Computed properties of TlInMnSnI6 (R3)

TlInMnSnI6 was built from Tl2MnSnBr6 (R-3) by replacing 50% of the Tl by Ag in an ordered pattern, then replacing Br by I, then replacing Ag by In.

The geometry is from HSE06 (VASP, 500 eV cutoff) under symmetry constraints. Values from r2SCAN (VASP) and the machine-learned potential PET-OMat-S follow a separate relaxation.

Computing times, on virtual CPUs of a shared Intel Xeon server
Method | k-points | One run
HSE06 (VASP) | 2×2×2 | not given
r2SCAN (VASP) | 4×4×4 | not given
LAK (VASP) | 4×4×4 | not given
TASK (GPAW) | 4×4×4 | 16 min on 8 CPUs
PET-OMat-S | n/a | under 1 s on 1 CPU
PBEsol+DMFT (w2dynamics) | 6×6×6 | not given
One run is the wall time to compute the 10-atom cell from scratch, at fixed geometry with those k-points, plus any analysis of its bands, orbitals and charges, which differs between methods. Semilocal runs correct the energies, forces and stresses of HSE06 (VASP) for a coarse k-mesh, and a single run's time leaves them out. DMFT's k-points and times are for primitive cells, which can have fewer atoms, and one run covers its bands and all the iterations of its loop.

Spin-orbit coupling is left out of the properties listed below, though the crystal holds I and Tl. The formation energy's elemental references include the I2 molecule and antiferromagnetic fcc Mn. The HSE06 k-mesh is coarse, which can put its gap about 0.05 eV off. The spins were started parallel, and another order may lie lower.

The crystal is trigonal (R3). Its primitive cell in POSCAR format:
TlInMnSnI6
1.0
4.1875 2.4177 6.8497
-4.1875 2.4177 6.8497
0 -4.8354 6.8497
Mn I Sn In Tl
1 6 1 1 1
Direct
0.9999 0.9999 0.9999
0.7693 0.1515 0.3263
0.2328 0.85 0.6725
0.3263 0.7693 0.1515
0.6725 0.2328 0.85
0.1515 0.3263 0.7693
0.85 0.6725 0.2328
0.5015 0.5015 0.5015
0.2055 0.2055 0.2055
0.7906 0.7906 0.7906

Band gap (eV): HSE06 gives 2.14, r2SCAN gives 1.67
Formation energy (eV/atom): HSE06 gives −0.725, r2SCAN gives −0.767, PET-OMat-S gives −0.620
Spin moment per atom (μB): HSE06 gives 0.50, r2SCAN gives 0.50
Volume per atom (Å³): HSE06 gives 41.61, r2SCAN gives 41.02, PET-OMat-S gives 41.76

Local-orbital LDA in the program SIESTA disagrees on the band gap, giving 0.59 eV. PBEsol in the program GPAW disagrees on the band gap, giving 0.89 eV. The hybrid RS-DDH in the program VASP has no result, as it needs a permittivity, and no sound one was reached. Dynamical mean-field theory (PBEsol+DMFT in w2dynamics; U = 6.8 eV and J = 0.76 eV on Mn d; a static U of 3 eV on I p) describes the paramagnet at 600 K. Such results depend on U and J, and a gap is typically 0.6 eV off. The paramagnet is an insulator, whose states are 6% Mn d just below the gap and 0% just above. It has a gap of about 2.3 eV and unscreened d moments of up to 4.9 μB.

At 0 K, PET-OMat-S finds no imaginary vibration in a supercell of 80 atoms.